Relaxed structures: SnSe

In SnSe, a fraction x of the Sn atoms was replaced by Ge. Every composition used one cell of 16 atoms with 8 of these sites, and the atoms and the lattice relaxed.

Sn3GeSe4 (Cmc21), relaxed in rev-vdW-DF2 (Quantum ESPRESSO):
{"group": "Cmc2_1", "cell": {"a": 8.272, "b": 8.844, "c": 11.568}, "sites": [["Ge", "4a", 0, 0.1866, 0.1291], ["Se", "4a", 0, 0.1358, 0.3478], ["Se", "4a", 0, 0.3615, 0.8559], ["Se", "8b", 0.2397, 0.3796, 0.1425], ["Sn", "4a", 0, 0.331, 0.6196], ["Sn", "8b", 0.2484, 0.077, 0.8813]]}

Sn3Ge5Se8 (Cm), relaxed in rev-vdW-DF2 (Quantum ESPRESSO):
{"group": "Cm", "cell": {"a": 8.839, "b": 8.003, "c": 11.3, "beta": 90.23}, "sites": [["Ge", "2a", 0.0633, 0, 0.6302], ["Ge", "4b", 0.1826, 0.2494, 0.3759], ["Ge", "4b", 0.3183, 0.2513, 0.871], ["Se", "2a", 0.1255, 0, 0.8549], ["Se", "2a", 0.1259, 0.5, 0.8579], ["Se", "2a", 0.374, 0, 0.3602], ["Se", "2a", 0.3774, 0.5, 0.3618], ["Se", "4b", 0.1376, 0.2498, 0.1525], ["Se", "4b", 0.3679, 0.258, 0.649], ["Sn", "2a", 0.0786, 0.5, 0.6087], ["Sn", "2a", 0.4195, 0.5, 0.1168], ["Sn", "2a", 0.4231, 0, 0.1127]]}

SnGe7Se8 (Cm), relaxed in r2SCAN+rVV10 (VASP):
{"group": "Cm", "cell": {"a": 9.056, "b": 7.691, "c": 11.101, "beta": 90.03}, "sites": [["Ge", "2a", 0.0633, 0.5, 0.869], ["Ge", "2a", 0.433, 0, 0.3742], ["Ge", "2a", 0.4343, 0.5, 0.376], ["Ge", "4b", 0.183, 0.2501, 0.1285], ["Ge", "4b", 0.3169, 0.2497, 0.6233], ["Se", "2a", 0.1291, 0.5, 0.6454], ["Se", "2a", 0.1307, 0, 0.6428], ["Se", "2a", 0.3692, 0.5, 0.1502], ["Se", "2a", 0.3703, 0, 0.1494], ["Se", "4b", 0.1204, 0.2502, 0.3519], ["Se", "4b", 0.3744, 0.2435, 0.8483], ["Sn", "2a", 0.0808, 0, 0.8893]]}

SnGe7Se8 (Cm), relaxed in rev-vdW-DF2 (Quantum ESPRESSO):
{"group": "Cm", "cell": {"a": 8.772, "b": 7.862, "c": 11.165, "beta": 90.15}, "sites": [["Ge", "2a", 0.0668, 0.5, 0.8682], ["Ge", "2a", 0.4307, 0, 0.3728], ["Ge", "2a", 0.4325, 0.5, 0.3768], ["Ge", "4b", 0.1803, 0.2505, 0.1296], ["Ge", "4b", 0.3187, 0.2493, 0.6233], ["Se", "2a", 0.1219, 0.5, 0.6421], ["Se", "2a", 0.1229, 0, 0.64], ["Se", "2a", 0.3751, 0.5, 0.1481], ["Se", "2a", 0.3778, 0, 0.1456], ["Se", "4b", 0.1275, 0.2499, 0.3552], ["Se", "4b", 0.3679, 0.2437, 0.8504], ["Sn", "2a", 0.0836, 0, 0.8892]]}
